Relaxed structures: GaS

A second layer was laid on a sheet of GaS, in different stackings. The atoms and the in-plane lattice relaxed, and the threefold axis kept the layers from sliding.

A sheet of GaS, two layers, parallel, S over a hollow, relaxed in PBE+D3(BJ) (GPAW):
8
Lattice="3.6058 0 0 -1.8029 3.1227 0 0 0 25.3417" pbc="T T F"
S 0 2.082 6.474
Ga 0 0 7.579
Ga 0 0 10.037
S 0 2.082 11.138
S 1.803 1.041 14.203
Ga 0 2.082 15.305
Ga 0 2.082 17.762
S 1.803 1.041 18.868

A sheet of GaS, two layers, turned 180°, S over S, relaxed in PBE+D3(BJ) (GPAW):
8
Lattice="3.6027 0 0 -1.8014 3.1201 0 0 0 26.0417" pbc="T T F"
S 0 2.08 6.514
Ga 0 0 7.621
Ga 0 0 10.079
S 0 2.08 11.185
S 0 2.08 14.857
Ga 1.801 1.04 15.963
Ga 1.801 1.04 18.421
S 0 2.08 19.528
